Relaxed structures: Ga2Al2AsSb3

One point defect at a time was put into Ga2Al2AsSb3: Sb vacancy (site 3 of 6); As-on-Sb antisite (site 5 of 6); Ga interstitial. The perfect cell has 48 atoms. Its lattice was held, and the atoms relaxed.

A neutral Sb vacancy (site 3 of 6) in Ga2Al2AsSb3 (Cm), 48-atom cell, relaxed in r2SCAN:
47
Lattice="-6.42 3.7066 0.0008 -6.4199 -3.7064 0.0004 2.1373 1.237 27.8876" pbc="T T T"
Al -8.56 0 0.185
Al -4.281 0.001 0.184
Al -0.002 0 0.158
Sb -6.419 -1.241 1.133
Sb -2.138 -1.234 1.131
Sb -4.285 2.475 1.133
Ga -6.417 -1.238 3.829
Ga -2.137 -1.234 3.828
Ga -4.28 2.475 3.829
As -10.696 1.237 4.6
As -6.418 1.235 4.583
As -2.139 1.237 4.583
Ga -10.695 1.237 7.098
Ga -6.417 1.236 7.072
Ga -2.137 1.237 7.072
As -8.541 -0.008 7.843
As -4.277 0.018 7.842
As -6.43 3.7 7.839
Al -8.542 -0.007 10.338
Al -4.277 0.013 10.336
Al -6.42 3.706 10.333
Sb -6.373 -1.258 11.322
Sb -8.591 2.451 11.303
Sb -4.274 2.518 11.314
Ga -6.133 -1.398 14.038
Ga -8.814 2.324 14.009
Ga -4.277 2.787 14.025
Sb -6.415 1.235 14.675
Sb -2.136 1.24 14.675
Al -4.299 -2.472 16.489
Al -6.433 1.236 17.306
Al -2.152 1.234 17.306
Sb -4.294 -0.151 18.037
Sb -8.705 0.075 18.034
Sb 0.116 0.075 18.04
Ga -4.288 -0.069 20.707
Ga -8.629 0.035 20.705
Ga 0.051 0.035 20.71
Sb -6.466 -1.213 21.684
Sb -2.113 -1.215 21.685
Sb -4.288 2.429 21.684
Al -6.439 -1.227 24.385
Al -2.134 -1.228 24.387
Al -4.286 2.457 24.385
Sb -4.287 -2.471 25.33
Sb -6.425 1.236 25.371
Sb -2.146 1.237 25.37

A neutral Sb vacancy (site 3 of 6) in Ga2Al2AsSb3 (Cm), 48-atom cell, relaxed in PBEsol (doubtful: it relaxed to a cell whose proportions differ from the given one's by over 8%):
47
Lattice="-6.4024 3.6964 0.0012 -6.4022 -3.696 0.0006 2.1302 1.2342 27.808" pbc="T T T"
Al -8.536 0 0.193
Al -4.269 0.002 0.193
Al -0.001 0 0.157
Sb -6.401 -1.239 1.146
Sb -2.13 -1.229 1.144
Sb -4.274 2.47 1.146
Ga -6.4 -1.235 3.846
Ga -2.131 -1.229 3.846
Ga -4.27 2.469 3.846
As -4.265 -2.462 4.588
As -6.401 1.232 4.568
As -2.135 1.234 4.568
Ga -4.266 -2.462 7.086
Ga -6.401 1.233 7.056
Ga -2.134 1.234 7.055
As -8.52 -0.008 7.828
As -4.268 0.02 7.827
As -0.015 -0.008 7.825
Al -8.526 -0.004 10.319
Al -4.267 0.012 10.318
Al -0.007 -0.003 10.317
Sb -6.36 -1.254 11.322
Sb -8.576 2.442 11.321
Sb -4.267 2.513 11.321
Ga -6.087 -1.409 14.022
Ga -2.453 -1.414 14.019
Ga -4.266 2.827 14.02
Sb -6.404 1.236 14.629
Sb -2.133 1.232 14.629
Al -4.274 -2.464 16.284
Al -6.408 1.233 17.259
Al -2.139 1.232 17.258
Sb -4.274 -0.193 17.953
Sb -8.709 0.097 17.953
Sb 0.162 0.097 17.953
Ga -4.273 -0.08 20.619
Ga -8.612 0.042 20.619
Ga 0.065 0.041 20.619
Sb -6.453 -1.205 21.604
Sb -2.095 -1.205 21.605
Sb -4.274 2.413 21.604
Al -6.424 -1.221 24.303
Al -2.123 -1.222 24.305
Al -4.274 2.447 24.303
Sb -4.275 -2.463 25.247
Sb -6.407 1.233 25.301
Sb -2.14 1.234 25.3

A neutral As-on-Sb antisite (site 5 of 6) in Ga2Al2AsSb3 (Cm), 48-atom cell, relaxed in r2SCAN:
48
Lattice="-6.42 3.7066 0.0008 -6.4199 -3.7064 0.0004 2.1373 1.237 27.8876" pbc="T T T"
Al -8.56 -0.016 0.167
Al -4.267 0.008 0.167
Al -0.014 0.008 0.166
Sb -6.411 -1.23 1.098
Sb -8.56 2.461 1.098
Sb -4.29 2.476 1.097
Ga -6.417 -1.233 3.768
Ga -8.56 2.468 3.768
Ga -4.283 2.473 3.767
As -4.28 -2.471 4.491
As -6.421 1.236 4.492
As -2.141 1.236 4.484
Ga -4.28 -2.47 6.958
Ga -6.42 1.236 6.958
Ga -2.14 1.236 6.953
As -8.56 0 7.701
As -4.281 0.001 7.7
As -0.001 0.001 7.7
Al -8.559 -0.001 10.166
Al -4.283 0 10.166
Al -0.001 0.003 10.166
Sb -6.421 -1.235 11.123
Sb -2.141 -1.235 11.108
Sb -4.281 2.472 11.109
Ga -6.421 -1.235 13.774
Ga -2.141 -1.235 13.754
Ga -4.281 2.472 13.754
Sb -10.695 1.233 14.692
Sb -6.421 1.244 14.692
Sb -2.148 1.232 14.691
Al -10.693 1.232 17.369
Al -6.422 1.247 17.368
Al -2.15 1.231 17.368
Sb -8.545 -0.009 18.308
Sb -4.298 -0.009 18.308
Sb -0.002 0.02 18.307
Ga -8.46 -0.057 20.969
Ga -4.384 -0.058 20.969
Ga -0.002 0.119 20.969
As -6.422 -1.234 21.822
Sb -2.142 -1.234 21.831
Sb -4.282 2.472 21.831
Al -6.422 -1.234 24.328
Al -2.142 -1.234 24.489
Al -4.282 2.472 24.489
Sb -4.309 -2.454 25.376
Sb -6.422 1.206 25.376
Sb -2.116 1.252 25.376

A neutral As-on-Sb antisite (site 5 of 6) in Ga2Al2AsSb3 (Cm), 48-atom cell, relaxed in PBEsol (doubtful: it relaxed to a cell whose proportions differ from the given one's by over 8%):
48
Lattice="-6.4024 3.6964 0.0012 -6.4022 -3.696 0.0006 2.1302 1.2342 27.808" pbc="T T T"
Al -8.537 -0.017 0.177
Al -4.254 0.009 0.176
Al -0.015 0.009 0.176
Sb -6.392 -1.226 1.111
Sb -8.537 2.453 1.111
Sb -4.279 2.47 1.111
Ga -6.4 -1.23 3.78
Ga -8.537 2.461 3.78
Ga -4.272 2.466 3.779
As -4.269 -2.464 4.476
As -6.403 1.233 4.477
As -2.135 1.232 4.467
Ga -4.269 -2.464 6.939
Ga -6.403 1.233 6.939
Ga -2.135 1.233 6.932
As -8.536 -0.001 7.654
As -4.27 0 7.653
As -0.002 0.002 7.653
Al -8.535 -0.001 10.111
Al -4.272 0 10.111
Al -0.002 0.004 10.11
Sb -6.403 -1.231 11.084
Sb -2.136 -1.232 11.067
Sb -4.27 2.465 11.068
Ga -6.404 -1.231 13.722
Ga -2.136 -1.231 13.7
Ga -4.27 2.465 13.7
Sb -2.143 1.229 14.649
Sb -10.666 1.229 14.651
Sb -6.405 1.241 14.65
Al -10.664 1.229 17.32
Al -6.405 1.244 17.32
Al -2.146 1.228 17.319
Sb -8.523 -0.008 18.265
Sb -4.287 -0.008 18.265
Sb -0.003 0.02 18.264
Ga -8.438 -0.056 20.92
Ga -4.371 -0.056 20.919
Ga -0.002 0.119 20.919
As -6.405 -1.23 21.758
Sb -2.136 -1.23 21.77
Sb -4.271 2.466 21.77
Al -6.405 -1.23 24.26
Al -2.137 -1.23 24.424
Al -4.272 2.466 24.424
Sb -4.3 -2.446 25.31
Sb -6.406 1.201 25.31
Sb -2.109 1.25 25.309

A neutral Ga interstitial in Ga2Al2AsSb3 (Cm), 48-atom cell, relaxed in r2SCAN:
49
Lattice="-6.42 3.7066 0.0008 -6.4199 -3.7064 0.0004 2.1373 1.237 27.8876" pbc="T T T"
Al -4.348 -0.039 0.236
Al -8.563 0.073 0.233
Al -6.359 3.668 0.233
Sb -6.447 -1.251 1.237
Sb -2.141 -1.208 1.232
Sb -4.257 2.456 1.232
Ga -6.45 -1.252 3.941
Ga -2.16 -1.241 3.936
Ga -4.296 2.458 3.937
As -4.301 -2.48 4.569
As -6.439 1.224 4.569
As -2.149 1.231 4.586
Ga -4.295 -2.478 7.043
Ga -6.434 1.227 7.043
Ga -2.15 1.23 7.053
As -8.574 -0.003 7.726
As -4.289 -0.004 7.723
As -6.43 3.698 7.726
Al -8.568 -0.001 10.178
Al -4.286 -0.002 10.174
Al -6.426 3.702 10.178
Sb -6.426 -1.238 11.091
Sb -2.146 -1.237 11.095
Sb -4.285 2.468 11.095
Ga -6.421 -1.235 13.721
Ga -2.142 -1.234 13.724
Ga -4.28 2.471 13.725
Sb -4.281 -2.469 14.629
Sb -6.42 1.236 14.63
Sb -2.138 1.238 14.633
Al -4.275 -2.465 17.28
Al -6.414 1.24 17.28
Al -2.133 1.242 17.283
Sb -8.554 0.008 18.2
Sb -4.273 0.006 18.202
Sb -6.412 3.711 18.2
Ga -8.555 0.01 20.83
Ga -4.268 0.009 20.832
Ga -6.411 3.709 20.83
Sb -6.409 -1.227 21.728
Sb -2.13 -1.227 21.745
Sb -4.27 2.479 21.746
Al -6.408 -1.226 24.373
Al -8.544 2.478 24.391
Al -4.268 2.486 24.391
Sb -10.653 1.229 25.377
Sb -2.16 1.226 25.382
Sb -6.404 1.284 25.377
Ga -6.415 -1.229 27.157

A neutral Ga interstitial in Ga2Al2AsSb3 (Cm), 48-atom cell, relaxed in PBEsol (doubtful: it relaxed to a cell whose proportions differ from the given one's by over 8%):
49
Lattice="-6.4024 3.6964 0.0012 -6.4022 -3.696 0.0006 2.1302 1.2342 27.808" pbc="T T T"
Al -4.356 -0.05 0.234
Al -8.538 0.097 0.233
Al -6.32 3.646 0.233
Sb -6.448 -1.258 1.243
Sb -2.135 -1.181 1.238
Sb -4.225 2.438 1.238
Ga -6.432 -1.248 3.938
Ga -2.154 -1.233 3.933
Ga -4.28 2.449 3.933
As -4.287 -2.473 4.551
As -6.421 1.223 4.552
As -2.143 1.228 4.578
Ga -4.283 -2.47 7.024
Ga -6.416 1.224 7.025
Ga -2.144 1.227 7.041
As -8.549 -0.002 7.696
As -4.277 -0.003 7.693
As -6.412 3.688 7.696
Al -8.545 0.001 10.147
Al -4.274 -0.002 10.144
Al -6.408 3.691 10.147
Sb -6.409 -1.234 11.059
Sb -2.14 -1.232 11.064
Sb -4.273 2.462 11.064
Ga -6.404 -1.231 13.68
Ga -2.136 -1.229 13.685
Ga -4.269 2.464 13.686
Sb -4.27 -2.462 14.583
Sb -6.403 1.233 14.584
Sb -2.131 1.236 14.588
Al -4.264 -2.457 17.226
Al -6.397 1.236 17.227
Al -2.127 1.239 17.23
Sb -8.532 0.009 18.146
Sb -6.395 3.7 18.146
Sb -4.261 0.007 18.151
Ga -8.535 0.012 20.768
Ga -4.253 0.012 20.772
Ga -6.395 3.697 20.768
Sb -6.391 -1.223 21.651
Sb -8.526 2.472 21.686
Sb -4.259 2.474 21.685
Al -6.396 -1.224 24.285
Al -8.526 2.469 24.325
Al -4.261 2.477 24.325
Sb -10.637 1.231 25.314
Sb -2.151 1.226 25.315
Sb -6.39 1.268 25.313
Ga -6.402 -1.227 27.094
